Relaxed structures: In6TeS2Se3

One point defect at a time was put into In6TeS2Se3: S vacancy (site 2 of 2); Te-on-S antisite (site 2 of 2); In vacancy (site 2 of 6). The perfect cell has 36 atoms. Its lattice was held, and the atoms relaxed.

In6TeS2Se3 (Cm), relaxed in r2SCAN+D3(BJ):
{"group": "Cm", "cell": {"a": 17.116, "b": 4.029, "c": 12.727, "beta": 125.63}, "sites": [["In", "2a", 0.0191, 0.5, 0.3632], ["In", "2a", 0.1695, 0.5, 0.3359], ["In", "2a", 0.1804, 0, 0.6946], ["In", "2a", 0.3322, 0, 0.6706], ["In", "2a", 0.3564, 0.5, 0.0423], ["In", "2a", 0.4999, 0.5, 0.0028], ["S", "2a", 0.0004, 0.5, 0.88], ["S", "2a", 0.4078, 0.5, 0.273], ["Se", "2a", 0.0574, 0.5, 0.5951], ["Se", "2a", 0.1809, 0, 0.2101], ["Se", "2a", 0.348, 0.5, 0.5491], ["Te", "2a", 0.2173, 0, 0.941]]}

In6TeS2Se3 (Cm), relaxed in rVV10:
{"group": "Cm", "cell": {"a": 16.956, "b": 4.117, "c": 12.825, "beta": 124.59}, "sites": [["In", "2a", 0.0013, 0, 0.0028], ["In", "2a", 0.017, 0.5, 0.3634], ["In", "2a", 0.172, 0.5, 0.3356], ["In", "2a", 0.1785, 0, 0.6944], ["In", "2a", 0.3345, 0, 0.67], ["In", "2a", 0.3539, 0.5, 0.0433], ["S", "2a", 0.0034, 0.5, 0.8798], ["S", "2a", 0.4041, 0.5, 0.274], ["Se", "2a", 0.0535, 0.5, 0.5957], ["Se", "2a", 0.1852, 0, 0.2093], ["Se", "2a", 0.3527, 0.5, 0.5484], ["Te", "2a", 0.2132, 0, 0.941]]}

A neutral S vacancy (site 2 of 2) in In6TeS2Se3 (Cm), 36-atom cell, relaxed in r2SCAN+D3(BJ):
35
Lattice="8.5575 -6.0433 -0.102 8.5575 6.0433 -0.102 1.2666 -6.0433 10.3294" pbc="T T T"
In 8.612 -1.846 0.018
In 8.612 1.846 0.018
Te 13.114 0 0.486
Te 4.397 -1.994 0.587
Te 4.397 1.994 0.587
S 7.715 -3.987 1.13
S 7.715 3.987 1.13
In 8.913 0 2.867
In 11.746 0 2.978
In 11.781 -4.05 3.053
In 3.223 -1.993 3.155
In 9.008 -4.044 3.309
In 0.451 -1.999 3.411
Se 13.142 -2.007 4.029
Se 4.584 -4.036 4.131
Se 4.644 0 4.152
Se 7.903 -1.954 4.47
Se 7.903 1.954 4.47
Se 7.837 -6.043 4.597
In 12.135 -6.043 6.445
In 12.129 -2.007 6.446
In 3.572 -4.036 6.548
In 9.353 -2 6.725
In 9.353 2 6.725
In 9.365 -6.043 6.769
S 13.367 -4.025 7.384
S 4.834 -6.043 7.463
S 4.81 -2.018 7.486
Se 8.233 0 8.049
Se 8.328 -8.046 8.151
Se 8.328 -4.04 8.151
In 12.656 -7.994 9.807
In 4.017 -6.043 9.85
In 12.656 -4.093 9.807
In 9.828 0 10.168

A neutral S vacancy (site 2 of 2) in In6TeS2Se3 (Cm), 36-atom cell, relaxed in rVV10:
35
Lattice="8.4776 -6.1762 -0.0748 8.4776 6.1762 -0.0748 1.2902 -6.1762 10.5469" pbc="T T T"
In 8.494 -1.905 0.045
In 8.494 1.905 0.045
Te 4.443 -2.03 0.618
Te 13.048 0 0.554
Te 4.443 2.03 0.618
S 7.583 -4.091 1.186
S 7.583 4.091 1.186
In 8.769 0 2.946
In 11.663 0 3.106
In 11.71 -4.139 3.158
In 3.233 -2.037 3.233
In 17.365 -2.043 3.339
In 8.887 -4.133 3.414
Se 13.109 -2.055 4.149
Se 4.631 -4.122 4.224
Se 4.682 0 4.25
Se 7.754 -2.004 4.601
Se 7.754 2.004 4.601
Se 7.697 -6.176 4.727
In 12.079 -6.176 6.625
In 12.081 -2.052 6.618
In 3.604 -4.124 6.693
In 17.726 -4.132 6.817
In 9.252 -6.176 6.947
In 9.249 -2.044 6.892
S 4.889 -6.176 7.623
S 13.342 -4.114 7.573
S 4.865 -2.062 7.648
Se 8.115 0 8.247
Se 8.194 -8.229 8.343
Se 8.194 -4.124 8.343
In 12.626 -8.184 10.042
In 12.626 -4.169 10.042
In 4.068 -6.176 10.057
In 9.751 0 10.411

A neutral Te-on-S antisite (site 2 of 2) in In6TeS2Se3 (Cm), 36-atom cell, relaxed in r2SCAN+D3(BJ):
36
Lattice="8.5575 -6.0433 -0.102 8.5575 6.0433 -0.102 1.2666 -6.0433 10.3294" pbc="T T T"
Te 12.909 0 0.437
Te 4.378 -2.05 0.537
Te 4.378 2.05 0.537
S 7.668 -4.074 1.158
S 7.668 4.074 1.158
Te 7.386 0 1.254
In 11.797 -4.016 3.01
In 11.865 0 3.05
In 3.24 -2.028 3.112
In 9.03 -4.019 3.304
In 0.472 -2.024 3.406
In 9.124 0 3.448
Se 13.23 -2.036 4.026
Se 4.673 -4.007 4.128
Se 4.603 0 4.122
Se 7.889 -6.043 4.569
Se 7.897 -2.024 4.622
Se 7.897 2.024 4.622
In 12.137 -6.043 6.435
In 12.186 -2.02 6.434
In 3.628 -4.024 6.536
In 9.366 -6.043 6.773
In 9.416 -2.018 6.772
In 0.859 -4.025 6.874
S 13.416 -4.046 7.343
S 4.859 -1.997 7.445
S 4.87 -6.043 7.454
Se 8.234 -8.081 8.036
Se 8.234 -4.005 8.036
Se 8.292 0 8.073
In 12.548 -8.059 9.712
In 12.548 -4.028 9.712
In 4.047 -6.043 9.842
In 9.823 -8.152 10.146
In 9.823 -3.935 10.146
In 1.312 -6.043 10.301

A neutral Te-on-S antisite (site 2 of 2) in In6TeS2Se3 (Cm), 36-atom cell, relaxed in rVV10:
36
Lattice="8.4776 -6.1762 -0.0748 8.4776 6.1762 -0.0748 1.2902 -6.1762 10.5469" pbc="T T T"
Te 12.863 0 0.479
Te 4.39 -2.102 0.554
Te 4.39 2.102 0.554
S 7.546 -4.162 1.214
S 7.546 4.162 1.214
Te 7.286 0 1.324
In 11.727 -4.103 3.113
In 11.818 0 3.149
In 3.25 -2.073 3.187
In 8.912 -4.107 3.415
In 8.912 4.107 3.415
In 9.034 0 3.575
Se 13.199 -2.086 4.145
Se 4.722 -4.09 4.22
Se 4.645 0 4.21
Se 7.745 -6.176 4.702
Se 7.761 -2.064 4.757
Se 7.761 2.064 4.757
In 12.08 -6.176 6.599
In 12.132 -2.065 6.603
In 3.654 -4.111 6.678
In 17.786 -4.112 6.878
In 9.256 -6.176 6.952
In 9.309 -2.064 6.953
S 13.386 -4.138 7.522
S 4.916 -6.176 7.614
S 4.909 -2.039 7.596
Se 8.105 -8.259 8.245
Se 8.105 -4.094 8.245
Se 8.162 0 8.277
In 12.506 -8.228 9.934
In 12.506 -4.125 9.934
In 4.08 -6.176 10.047
In 9.742 -8.333 10.393
In 9.742 -4.02 10.393
In 9.779 0 10.447

A neutral In vacancy (site 2 of 6) in In6TeS2Se3 (Cm), 36-atom cell, relaxed in r2SCAN+D3(BJ):
35
Lattice="8.5575 -6.0433 -0.102 8.5575 6.0433 -0.102 1.2666 -6.0433 10.3294" pbc="T T T"
In 17.05 -0.02 -0.082
In 8.493 2.034 0.02
Te 12.502 -0.128 0.284
Te 3.944 2.142 0.385
Te 4.499 -2.014 0.471
S 7.667 -4.105 1.22
S 7.667 0.076 1.22
S 7.597 4.029 1.303
In 11.635 -4.014 2.978
In 3.291 -2.014 3.02
In 11.635 -0.015 2.978
In 8.854 -4.087 3.343
In 8.854 0.059 3.343
In 0.497 -2.014 3.476
Se 4.665 -4.099 3.928
Se 13.093 -2.014 3.916
Se 4.665 0.07 3.928
Se 7.838 -2.014 4.651
Se 7.96 -6.134 4.817
Se 7.96 2.105 4.817
In 12.325 -5.953 6.276
In 3.767 -4.119 6.377
In 12.145 -2.014 6.365
In 9.37 -2.014 6.811
In 9.617 -5.998 6.885
In 1.059 -4.075 6.987
S 13.467 -3.95 7.328
S 4.855 -2.014 7.318
S 4.91 -6.122 7.429
Se 8.303 -4.062 8.121
Se 8.303 0.033 8.121
Se 9.499 -8.058 8.647
In 12.073 -8.058 9.372
In 12.481 -3.88 9.676
In 3.924 -6.192 9.778

A neutral In vacancy (site 2 of 6) in In6TeS2Se3 (Cm), 36-atom cell, relaxed in rVV10:
35
Lattice="8.4776 -6.1762 -0.0748 8.4776 6.1762 -0.0748 1.2902 -6.1762 10.5469" pbc="T T T"
In 16.857 -0.021 -0.025
In 8.379 2.08 0.05
Te 12.482 -0.134 0.326
Te 4.005 2.193 0.401
Te 4.561 -2.059 0.483
S 7.518 -4.199 1.262
S 7.518 0.081 1.262
S 7.467 4.117 1.356
In 11.57 -4.098 3.064
In 3.314 -2.059 3.079
In 11.57 -0.02 3.064
In 8.735 -4.178 3.426
In 8.735 0.061 3.426
In 0.466 -2.059 3.549
Se 4.701 -4.19 4.025
Se 13.063 -2.059 4.033
Se 4.701 0.072 4.025
Se 7.703 -2.059 4.767
Se 7.823 -6.268 4.943
Se 7.823 2.15 4.943
In 12.26 -6.094 6.45
In 3.782 -4.2 6.525
In 12.101 -2.059 6.534
In 9.268 -2.059 6.976
In 9.497 -6.148 7.081
In 1.02 -4.146 7.156
S 13.427 -4.043 7.519
S 4.899 -2.059 7.494
S 4.95 -6.25 7.594
Se 8.173 -4.146 8.326
Se 8.173 0.028 8.326
Se 9.37 -8.235 8.91
In 12.024 -8.235 9.628
In 12.451 -3.974 9.928
In 3.973 -6.32 10.002
